Relaxed structures: CaV2O5

In CaV2O5, one O atom in 20 (next to 3 V) was replaced by P, Cl or Se. All runs used one cell of 32 atoms, in which the atoms and the lattice relaxed.

P substituting for O (next to 3 V) in CaV2O5 (P21/m), 1 in 20, spin-polarized, relaxed in HSE06:
32
Lattice="3.5419 0.1196 -5.1462 3.5419 -0.1196 5.1462 3.5419 -11.6498 0.2795" pbc="T T T"
Ca 5.313 -5.61 -4.382
V 5.313 -1.728 -2.966
V 5.313 -9.884 -2.691
O 5.313 -3.661 -2.656
O 5.313 -7.93 -2.576
O 3.528 -2.004 -2.237
O 1.771 0.033 -2.122
O 5.313 -0.038 -2.092
O 7.154 -9.586 -2.014
V 7.083 -7.476 -2.017
V 3.545 -3.976 -1.964
Ca 3.556 -0.123 -0.62
O 3.315 -7.051 -0.465
O 7.311 -7.051 -0.465
O 3.528 -4.277 -0.354
O 7.098 -4.277 -0.354
O 1.771 -1.572 0.571
O 5.313 -1.492 0.579
Ca 5.313 -5.42 0.747
O 5.313 -10.665 0.918
O 8.855 -10.381 0.878
P 5.313 -7.956 1.609
V 5.313 -1.819 2.18
O 3.482 -5.789 2.339
O 7.143 -5.789 2.339
V 5.313 -10.021 2.411
O 5.313 -3.791 2.437
O 3.556 -2.124 2.909
O 7.014 -9.706 3.132
V 7.084 -7.595 3.13
V 3.538 -4.096 3.182
Ca 3.528 -0.243 4.526

P substituting for O (next to 3 V) in CaV2O5 (P21/m), 1 in 20, spin-polarized, relaxed in PBEsol (doubtful: it relaxed to a cell whose proportions differ from the given one's by over 8%):
32
Lattice="3.5118 0.1691 -5.0078 3.5118 -0.1691 5.0078 3.5118 -11.6124 0.3851" pbc="T T T"
Ca 5.268 -5.534 -4.246
V 5.268 -1.676 -2.86
V 5.268 -9.825 -2.471
O 5.268 -7.845 -2.514
O 5.268 -3.62 -2.523
O 3.5 -2 -2.184
O 1.756 0.032 -2.103
O 5.268 -0.016 -2.063
V 7.057 -7.475 -1.959
V 3.512 -3.966 -1.875
O 7.027 -9.507 -1.744
Ca 3.503 -0.077 -0.544
O 3.279 -7.002 -0.395
O 7.257 -7.002 -0.395
O 3.481 -4.247 -0.237
O 7.055 -4.247 -0.237
O 1.756 -1.572 0.52
O 5.268 -1.515 0.493
Ca 5.268 -5.442 0.713
O 8.779 -10.371 0.934
O 5.268 -10.615 0.996
P 5.268 -7.943 1.538
V 5.268 -1.84 2.114
O 3.433 -5.815 2.364
O 7.102 -5.815 2.364
O 5.268 -3.817 2.418
V 5.268 -9.951 2.557
O 3.523 -2.169 2.823
V 6.99 -7.644 3.048
V 3.512 -4.135 3.133
O 7.02 -9.677 3.264
Ca 3.521 -0.246 4.464

P substituting for O (next to 3 V) in CaV2O5 (P21/m), 1 in 20, spin-polarized, relaxed in r2SCAN:
32
Lattice="3.5316 0.1496 -5.0764 3.5316 -0.1496 5.0764 3.5316 -11.6894 0.3426" pbc="T T T"
Ca 5.297 -5.566 -4.289
V 5.297 -1.72 -2.933
V 5.297 -9.904 -2.583
O 5.297 -3.662 -2.605
O 5.297 -7.94 -2.507
O 3.519 -2.003 -2.205
O 1.766 0.035 -2.121
O 5.297 -0.033 -2.103
V 7.078 -7.5 -1.956
O 7.111 -9.601 -1.872
V 3.531 -3.975 -1.902
Ca 3.538 -0.112 -0.597
O 3.308 -7.043 -0.394
O 7.287 -7.043 -0.394
O 3.51 -4.263 -0.273
O 7.085 -4.263 -0.273
O 1.766 -1.596 0.519
O 5.297 -1.517 0.512
Ca 5.297 -5.471 0.738
O 8.829 -10.426 0.896
O 5.297 -10.72 0.953
P 5.297 -8.004 1.589
V 5.297 -1.846 2.129
O 3.469 -5.831 2.362
O 7.125 -5.831 2.362
O 5.297 -3.821 2.418
V 5.297 -10.055 2.473
O 3.544 -2.152 2.871
V 7.048 -7.649 3.12
O 7.015 -9.751 3.205
V 3.532 -4.125 3.174
Ca 3.525 -0.262 4.48

Cl substituting for O (next to 3 V) in CaV2O5 (P21/m), 1 in 20, spin-polarized, relaxed in HSE06:
32
Lattice="3.5588 0.1204 -5.1462 3.5588 -0.1204 5.1462 3.5588 -11.6722 0.2815" pbc="T T T"
Ca 5.338 -5.579 -4.33
V 5.338 -1.775 -2.937
V 5.338 -9.864 -2.682
O 5.338 -7.81 -2.554
O 5.338 -3.727 -2.604
O 3.533 -2.053 -2.237
O 1.779 0.036 -2.193
O 7.133 -9.452 -2.054
V 7.095 -7.479 -2.015
V 3.544 -3.987 -1.953
O 5.338 -0.125 -2.035
Ca 3.512 -0.075 -0.569
O 3.352 -7.084 -0.467
O 7.325 -7.084 -0.467
O 3.522 -4.32 -0.346
O 7.154 -4.32 -0.346
O 1.779 -1.678 0.599
O 5.338 -1.512 0.577
O 5.338 -10.664 0.744
Ca 5.338 -5.397 0.748
O 8.897 -10.347 0.879
Cl 5.338 -7.936 1.586
V 5.338 -1.824 2.173
O 3.556 -5.819 2.316
O 7.121 -5.819 2.316
V 5.338 -10.247 2.449
O 5.338 -3.821 2.435
O 3.585 -2.174 2.909
O 7.102 -9.572 3.092
V 7.14 -7.599 3.131
V 3.574 -4.108 3.194
Ca 3.605 -0.195 4.577

Cl substituting for O (next to 3 V) in CaV2O5 (P21/m), 1 in 20, spin-polarized, relaxed in PBEsol (doubtful: it relaxed to a cell whose proportions differ from the given one's by over 8%):
32
Lattice="3.4846 0.1807 -5.0729 3.4846 -0.1807 5.0729 3.4846 -11.6777 0.4152" pbc="T T T"
Ca 5.227 -5.551 -4.234
V 5.227 -1.732 -2.897
O 5.227 -3.675 -2.571
V 5.227 -9.843 -2.504
O 5.227 -7.83 -2.486
O 3.469 -2.005 -2.157
O 5.227 -0.043 -2.045
O 7.016 -9.448 -1.876
V 7 -7.436 -1.92
V 3.463 -3.97 -1.882
O 5.227 -11.595 -1.704
Ca 3.473 -0.136 -0.513
O 3.338 -7.006 -0.33
O 7.115 -7.006 -0.33
O 3.445 -4.276 -0.251
O 7.008 -4.276 -0.251
O 1.742 -1.652 0.547
O 5.227 -1.506 0.545
Ca 5.227 -5.504 0.727
O 5.227 -10.732 1.008
O 8.711 -10.416 0.958
Cl 5.227 -8.06 1.444
V 5.227 -1.831 2.168
O 3.514 -5.852 2.37
O 6.94 -5.852 2.37
O 5.227 -3.812 2.407
V 5.227 -10.222 2.618
O 3.5 -2.186 2.915
O 6.922 -9.629 3.197
V 6.939 -7.616 3.152
V 3.506 -4.151 3.191
Ca 3.496 -0.316 4.559

Cl substituting for O (next to 3 V) in CaV2O5 (P21/m), 1 in 20, spin-polarized, relaxed in r2SCAN:
32
Lattice="3.539 0.1569 -5.0814 3.539 -0.1569 5.0814 3.539 -11.7227 0.3594" pbc="T T T"
Ca 5.308 -5.564 -4.248
V 5.308 -1.762 -2.925
V 5.308 -9.898 -2.577
O 5.308 -3.714 -2.572
O 5.308 -7.85 -2.483
O 3.518 -2.032 -2.199
O 1.769 0.054 -2.162
O 5.308 -0.099 -2.034
O 7.107 -9.494 -1.939
V 7.067 -7.482 -1.938
V 3.521 -3.98 -1.893
Ca 3.507 -0.108 -0.548
O 3.355 -7.075 -0.359
O 7.262 -7.075 -0.359
O 3.5 -4.297 -0.267
O 7.117 -4.297 -0.267
O 1.769 -1.685 0.528
O 5.308 -1.531 0.522
Ca 5.308 -5.482 0.735
O 5.308 -10.737 0.876
O 8.847 -10.421 0.897
Cl 5.308 -8.017 1.573
V 5.308 -1.85 2.137
O 3.548 -5.86 2.345
O 7.069 -5.86 2.345
O 5.308 -3.842 2.408
V 5.308 -10.282 2.546
O 3.56 -2.189 2.883
O 7.049 -9.651 3.142
V 7.089 -7.639 3.144
V 3.557 -4.137 3.189
Ca 3.571 -0.265 4.533

Se substituting for O (next to 3 V) in CaV2O5 (P21/m), 1 in 20, spin-polarized, relaxed in HSE06:
32
Lattice="3.5583 0.1247 -5.1633 3.5583 -0.1247 5.1633 3.5583 -11.7179 0.291" pbc="T T T"
Ca 5.337 -5.603 -4.397
V 5.337 -1.763 -2.948
V 5.337 -9.926 -2.664
O 5.337 -7.923 -2.571
O 5.337 -3.684 -2.622
O 3.542 -2.025 -2.229
V 7.108 -7.497 -2.061
O 5.337 -0.068 -2.057
O 1.779 0.031 -2.122
O 7.163 -9.585 -2.017
V 3.56 -3.991 -1.955
Ca 3.563 -0.118 -0.602
O 3.271 -7.083 -0.53
O 7.404 -7.083 -0.53
O 3.54 -4.308 -0.346
O 7.135 -4.308 -0.346
O 1.779 -1.663 0.605
O 5.338 -1.505 0.61
Ca 5.337 -5.372 0.784
O 5.337 -10.83 0.924
O 8.896 -10.443 0.921
Se 5.337 -8.003 1.477
V 5.337 -1.824 2.212
O 3.499 -5.797 2.331
O 7.176 -5.797 2.331
V 5.337 -10.235 2.445
O 5.337 -3.805 2.478
O 3.574 -2.15 2.935
O 7.07 -9.71 3.146
V 7.126 -7.622 3.102
V 3.556 -4.115 3.208
Ca 3.554 -0.243 4.562

Se substituting for O (next to 3 V) in CaV2O5 (P21/m), 1 in 20, spin-polarized, relaxed in PBEsol (doubtful: it relaxed to a cell whose proportions differ from the given one's by over 8%):
32
Lattice="3.5366 0.1592 -5.0531 3.5366 -0.1592 5.0531 3.5366 -11.6919 0.3637" pbc="T T T"
Ca 5.305 -5.508 -4.284
V 5.305 -1.735 -2.894
V 5.305 -9.896 -2.525
O 5.305 -3.654 -2.535
O 5.305 -7.907 -2.422
O 3.521 -2.019 -2.197
O 1.768 0.043 -2.106
V 7.076 -7.466 -1.97
O 5.305 -0.059 -2.041
O 7.111 -9.534 -1.891
V 3.535 -3.977 -1.884
Ca 3.542 -0.136 -0.553
O 3.26 -7.033 -0.415
O 7.349 -7.033 -0.415
O 3.512 -4.267 -0.246
O 7.098 -4.267 -0.246
O 1.768 -1.655 0.528
O 5.305 -1.523 0.53
Ca 5.305 -5.395 0.756
O 5.305 -10.799 0.947
O 8.841 -10.433 0.92
Se 5.305 -8.007 1.451
V 5.305 -1.836 2.156
O 3.472 -5.822 2.348
O 7.138 -5.822 2.348
V 5.305 -10.203 2.501
O 5.305 -3.814 2.46
O 3.552 -2.178 2.856
V 7.07 -7.626 3.083
O 7.035 -9.693 3.162
V 3.538 -4.136 3.169
Ca 3.531 -0.295 4.5

Se substituting for O (next to 3 V) in CaV2O5 (P21/m), 1 in 20, spin-polarized, relaxed in r2SCAN:
32
Lattice="3.5467 0.1585 -5.1045 3.5467 -0.1585 5.1045 3.5467 -11.7714 0.3631" pbc="T T T"
Ca 5.32 -5.553 -4.315
V 5.32 -1.758 -2.932
V 5.32 -9.963 -2.556
O 5.32 -3.686 -2.593
O 5.32 -7.951 -2.496
O 3.531 -2.024 -2.202
O 1.773 0.037 -2.117
V 7.081 -7.508 -1.982
O 5.32 -0.067 -2.048
O 7.135 -9.61 -1.889
V 3.545 -3.99 -1.903
Ca 3.552 -0.136 -0.579
O 3.289 -7.064 -0.434
O 7.351 -7.064 -0.434
O 3.526 -4.291 -0.275
O 7.114 -4.291 -0.275
O 1.773 -1.677 0.547
O 5.32 -1.533 0.551
Ca 5.32 -5.449 0.768
O 5.32 -10.892 0.976
O 8.867 -10.509 0.95
Se 5.32 -8.073 1.504
V 5.32 -1.856 2.169
O 3.491 -5.847 2.355
O 7.149 -5.847 2.355
V 5.32 -10.294 2.515
O 5.32 -3.842 2.455
O 3.562 -2.182 2.903
V 7.105 -7.667 3.122
O 7.052 -9.769 3.215
V 3.548 -4.148 3.202
Ca 3.542 -0.295 4.526
